Relaxed structures: Ga2AsSb

Biaxial strain was applied to Ga2AsSb in the (100) plane. Positive strain is tensile. Indices refer to the conventional cell of the ordered crystal (Pmm2). On the cubic axes of the simpler crystal in which As and Sb aren't told apart, (100) is of the type {110}. The atoms and the rest of the lattice relaxed, so that the only stress is the imposed one.

Ga2AsSb (Pmm2), -2.4% biaxial strain in the (100) plane, relaxed in PBE (VASP):
{"group": "Pmm2", "cell": {"a": 4.3, "b": 12.451, "c": 5.809}, "sites": [["As", "1b", 0, 0.5, 0.2493], ["As", "2h", 0.5, 0.3448, 0.7513], ["Ga", "1a", 0, 0, 0.0126], ["Ga", "1d", 0.5, 0.5, 0.4829], ["Ga", "2g", 0, 0.3465, 0.9817], ["Ga", "2h", 0.5, 0.1809, 0.5142], ["Sb", "1c", 0.5, 0, 0.7534], ["Sb", "2g", 0, 0.1773, 0.2537]]}

Ga2AsSb (Pmm2), -1.2% biaxial strain in the (100) plane, relaxed in PBE (VASP):
{"group": "Pmm2", "cell": {"a": 4.265, "b": 12.604, "c": 5.88}, "sites": [["As", "1b", 0, 0.5, 0.2475], ["As", "2h", 0.5, 0.3446, 0.7495], ["Ga", "1a", 0, 0, 0.0147], ["Ga", "1d", 0.5, 0.5, 0.4844], ["Ga", "2g", 0, 0.3465, 0.9834], ["Ga", "2h", 0.5, 0.1808, 0.5159], ["Sb", "1c", 0.5, 0, 0.7518], ["Sb", "2g", 0, 0.1772, 0.2519]]}

Ga2AsSb (Pmm2), +1.2% biaxial strain in the (100) plane, relaxed in PBE (VASP):
{"group": "Pmm2", "cell": {"a": 4.212, "b": 12.91, "c": 6.023}, "sites": [["As", "1b", 0, 0.5, 0.2447], ["As", "2h", 0.5, 0.3443, 0.747], ["Ga", "1a", 0, 0, 0.0171], ["Ga", "1d", 0.5, 0.5, 0.4869], ["Ga", "2g", 0, 0.3462, 0.9861], ["Ga", "2h", 0.5, 0.1806, 0.518], ["Sb", "1c", 0.5, 0, 0.75], ["Sb", "2g", 0, 0.1769, 0.2496]]}

Ga2AsSb (Pmm2), +2.4% biaxial strain in the (100) plane, relaxed in PBE (VASP):
{"group": "Pmm2", "cell": {"a": 4.188, "b": 13.063, "c": 6.094}, "sites": [["As", "1b", 0, 0.5, 0.2435], ["As", "2h", 0.5, 0.3442, 0.746], ["Ga", "1a", 0, 0, 0.0181], ["Ga", "1d", 0.5, 0.5, 0.4877], ["Ga", "2g", 0, 0.3462, 0.9872], ["Ga", "2h", 0.5, 0.1806, 0.519], ["Sb", "1c", 0.5, 0, 0.7491], ["Sb", "2g", 0, 0.1768, 0.2485]]}

Ga2AsSb (Pmm2), +2.4% biaxial strain in the (100) plane, other dimensions held, relaxed in PBE (VASP):
{"group": "Pmm2", "cell": {"a": 4.235, "b": 13.063, "c": 6.094}, "sites": [["As", "1b", 0, 0.5, 0.2441], ["As", "2h", 0.5, 0.3441, 0.7467], ["Ga", "1a", 0, 0, 0.0167], ["Ga", "1d", 0.5, 0.5, 0.4875], ["Ga", "2g", 0, 0.3462, 0.9868], ["Ga", "2h", 0.5, 0.1806, 0.5178], ["Sb", "1c", 0.5, 0, 0.7501], ["Sb", "2g", 0, 0.1767, 0.2495]]}
